Relaxed structures: Ag3CuAl2

In Ag3CuAl2, every Ag atom was replaced by Ti, Ni or Pt. Each began in the structure of Ag3CuAl2, and the atoms and the lattice relaxed within its symmetry.

Ag3CuAl2 (P3m1), relaxed in PBEsol (our DFT code):
{"group": "P3m1", "cell": {"a": 2.85, "c": 13.298}, "sites": [["Ag", "1a", 0, 0, 0.2521], ["Ag", "1c", "2/3", "1/3", 0.0727], ["Ag", "1c", "2/3", "1/3", 0.7547], ["Al", "1a", 0, 0, 0.5877], ["Al", "1c", "2/3", "1/3", 0.4181], ["Cu", "1a", 0, 0, 0.9148]]}

Ag3CuAl2 (P3m1), relaxed in OFR2 (VASP):
{"group": "P3m1", "cell": {"a": 2.846, "c": 13.333}, "sites": [["Ag", "1a", 0, 0, 0.2525], ["Ag", "1c", "2/3", "1/3", 0.0727], ["Ag", "1c", "2/3", "1/3", 0.7545], ["Al", "1a", 0, 0, 0.587], ["Al", "1c", "2/3", "1/3", 0.4189], ["Cu", "1a", 0, 0, 0.9145]]}

Ag3CuAl2 (P3m1), relaxed in HSE06 (our DFT code):
{"group": "P3m1", "cell": {"a": 2.894, "c": 13.482}, "sites": [["Ag", "1a", 0, 0, 0.2553], ["Ag", "1c", "2/3", "1/3", 0.0737], ["Ag", "1c", "2/3", "1/3", 0.7514], ["Al", "1a", 0, 0, 0.5857], ["Al", "1c", "2/3", "1/3", 0.4204], ["Cu", "1a", 0, 0, 0.9136]]}

Ti3CuAl2 (P3m1), relaxed in PBEsol (our DFT code):
{"group": "P3m1", "cell": {"a": 2.871, "c": 13.132}, "sites": [["Al", "1a", 0, 0, 0.588], ["Al", "1c", "2/3", "1/3", 0.4174], ["Cu", "1a", 0, 0, 0.9162], ["Ti", "1a", 0, 0, 0.2448], ["Ti", "1c", "2/3", "1/3", 0.0764], ["Ti", "1c", "2/3", "1/3", 0.7572]]}

Ti3CuAl2 (P3m1), relaxed in OFR2 (VASP):
{"group": "P3m1", "cell": {"a": 2.88, "c": 13.124}, "sites": [["Al", "1a", 0, 0, 0.5874], ["Al", "1c", "2/3", "1/3", 0.4183], ["Cu", "1a", 0, 0, 0.9159], ["Ti", "1a", 0, 0, 0.2455], ["Ti", "1c", "2/3", "1/3", 0.0762], ["Ti", "1c", "2/3", "1/3", 0.7567]]}

Ni3CuAl2 (P3m1), spin-polarized, relaxed in r2SCAN (our DFT code):
{"group": "P3m1", "cell": {"a": 2.638, "c": 11.992}, "sites": [["Al", "1a", 0, 0, 0.5978], ["Al", "1c", "2/3", "1/3", 0.4014], ["Cu", "1a", 0, 0, 0.9186], ["Ni", "1a", 0, 0, 0.2463], ["Ni", "1c", "2/3", "1/3", 0.0836], ["Ni", "1c", "2/3", "1/3", 0.7522]]}

Pt3CuAl2 (P3m1), relaxed in OFR2 (VASP):
{"group": "P3m1", "cell": {"a": 2.82, "c": 12.631}, "sites": [["Al", "1a", 0, 0, 0.5912], ["Al", "1c", "2/3", "1/3", 0.4144], ["Cu", "1a", 0, 0, 0.9127], ["Pt", "1a", 0, 0, 0.2627], ["Pt", "1c", "2/3", "1/3", 0.0739], ["Pt", "1c", "2/3", "1/3", 0.7451]]}

Pt3CuAl2 (P3m1), relaxed in HSE06 (our DFT code):
{"group": "P3m1", "cell": {"a": 2.835, "c": 12.68}, "sites": [["Al", "1a", 0, 0, 0.5906], ["Al", "1c", "2/3", "1/3", 0.4138], ["Cu", "1a", 0, 0, 0.9128], ["Pt", "1a", 0, 0, 0.2649], ["Pt", "1c", "2/3", "1/3", 0.0759], ["Pt", "1c", "2/3", "1/3", 0.7419]]}

Pt3CuAl2 (P3m1), held on the lattice of Ag3CuAl2, relaxed in PBEsol (our DFT code):
{"group": "P3m1", "cell": {"a": 2.85, "c": 13.298}, "sites": [["Al", "1a", 0, 0, 0.5942], ["Al", "1c", "2/3", "1/3", 0.41], ["Cu", "1a", 0, 0, 0.9143], ["Pt", "1a", 0, 0, 0.2618], ["Pt", "1c", "2/3", "1/3", 0.0743], ["Pt", "1c", "2/3", "1/3", 0.7453]]}

Pt3CuAl2 (P3m1), held on the lattice of Ag3CuAl2, relaxed in r2SCAN (our DFT code):
{"group": "P3m1", "cell": {"a": 2.863, "c": 13.421}, "sites": [["Al", "1a", 0, 0, 0.5934], ["Al", "1c", "2/3", "1/3", 0.4121], ["Cu", "1a", 0, 0, 0.9131], ["Pt", "1a", 0, 0, 0.2663], ["Pt", "1c", "2/3", "1/3", 0.0728], ["Pt", "1c", "2/3", "1/3", 0.7423]]}

Pt3CuAl2 (P3m1), held on the lattice of Ag3CuAl2, relaxed in OFR2 (VASP):
{"group": "P3m1", "cell": {"a": 2.846, "c": 13.333}, "sites": [["Al", "1a", 0, 0, 0.5933], ["Al", "1c", "2/3", "1/3", 0.4116], ["Cu", "1a", 0, 0, 0.9136], ["Pt", "1a", 0, 0, 0.2639], ["Pt", "1c", "2/3", "1/3", 0.0735], ["Pt", "1c", "2/3", "1/3", 0.7441]]}
